Relaxed structures: Ni4CuIn

In Ni4CuIn, every Ni atom was replaced by Co, Pd, Ag or Au. Each began in the structure of Ni4CuIn, and the atoms and the lattice relaxed within its symmetry.

Ni4CuIn (F-43m), relaxed in LDA (our DFT code):
{"group": "F-43m", "cell": {"a": 6.565}, "sites": [["Cu", "4a", 0, 0, 0], ["In", "4c", 0.25, 0.25, 0.25], ["Ni", "16e", 0.1255, 0.1255, 0.6255]]}

Ni4CuIn (F-43m), relaxed in r2SCAN (our DFT code):
{"group": "F-43m", "cell": {"a": 6.662}, "sites": [["Cu", "4a", 0, 0, 0], ["In", "4c", 0.25, 0.25, 0.25], ["Ni", "16e", 0.1255, 0.1255, 0.6255]]}

Co4CuIn (F-43m), spin-polarized, relaxed in LDA (our DFT code) (doubtful):
{"group": "F-43m", "cell": {"a": 6.558}, "sites": [["Co", "16e", 0.1255, 0.1255, 0.6255], ["Cu", "4a", 0, 0, 0], ["In", "4c", 0.25, 0.25, 0.25]]}

Co4CuIn (F-43m), spin-polarized, relaxed in r2SCAN (our DFT code):
{"group": "F-43m", "cell": {"a": 6.766}, "sites": [["Co", "16e", 0.1254, 0.1254, 0.6254], ["Cu", "4a", 0, 0, 0], ["In", "4c", 0.25, 0.25, 0.25]]}

Pd4CuIn (F-43m), unstable to distortion according to a learned potential, relaxed in LDA (our DFT code):
{"group": "F-43m", "cell": {"a": 7.208}, "sites": [["Cu", "4a", 0, 0, 0], ["In", "4c", 0.25, 0.25, 0.25], ["Pd", "16e", 0.1252, 0.1252, 0.6252]]}

Pd4CuIn (F-43m), unstable to distortion according to a learned potential, relaxed in r2SCAN (our DFT code):
{"group": "F-43m", "cell": {"a": 7.331}, "sites": [["Cu", "4a", 0, 0, 0], ["In", "4c", 0.25, 0.25, 0.25], ["Pd", "16e", 0.1251, 0.1251, 0.6251]]}

Ag4CuIn (F-43m), unstable to distortion according to a learned potential, relaxed in LDA (our DFT code):
{"group": "F-43m", "cell": {"a": 7.486}, "sites": [["Ag", "16e", 0.1253, 0.1253, 0.6253], ["Cu", "4a", 0, 0, 0], ["In", "4c", 0.25, 0.25, 0.25]]}

Ag4CuIn (F-43m), unstable to distortion according to a learned potential, relaxed in r2SCAN (our DFT code):
{"group": "F-43m", "cell": {"a": 7.664}, "sites": [["Ag", "16e", 0.1253, 0.1253, 0.6253], ["Cu", "4a", 0, 0, 0], ["In", "4c", 0.25, 0.25, 0.25]]}

Au4CuIn (F-43m), unstable to distortion according to a learned potential, relaxed in LDA (our DFT code):
{"group": "F-43m", "cell": {"a": 7.572}, "sites": [["Au", "16e", 0.1253, 0.1253, 0.6253], ["Cu", "4a", 0, 0, 0], ["In", "4c", 0.25, 0.25, 0.25]]}

Au4CuIn (F-43m), unstable to distortion according to a learned potential, relaxed in r2SCAN (our DFT code):
{"group": "F-43m", "cell": {"a": 7.714}, "sites": [["Au", "16e", 0.1253, 0.1253, 0.6253], ["Cu", "4a", 0, 0, 0], ["In", "4c", 0.25, 0.25, 0.25]]}

Pd4CuIn (F-43m), held on the lattice of Ni4CuIn, relaxed in PBEsol (Quantum ESPRESSO):
{"group": "F-43m", "cell": {"a": 6.638}, "sites": [["Cu", "4a", 0, 0, 0], ["In", "4c", 0.25, 0.25, 0.25], ["Pd", "16e", 0.1252, 0.1252, 0.6252]]}

Pd4CuIn (F-43m), held on the lattice of Ni4CuIn, relaxed in LDA (our DFT code):
{"group": "F-43m", "cell": {"a": 6.565}, "sites": [["Cu", "4a", 0, 0, 0], ["In", "4c", 0.25, 0.25, 0.25], ["Pd", "16e", 0.1253, 0.1253, 0.6253]]}

Pd4CuIn (F-43m), held on the lattice of Ni4CuIn, relaxed in r2SCAN (our DFT code):
{"group": "F-43m", "cell": {"a": 6.662}, "sites": [["Cu", "4a", 0, 0, 0], ["In", "4c", 0.25, 0.25, 0.25], ["Pd", "16e", 0.1253, 0.1253, 0.6253]]}
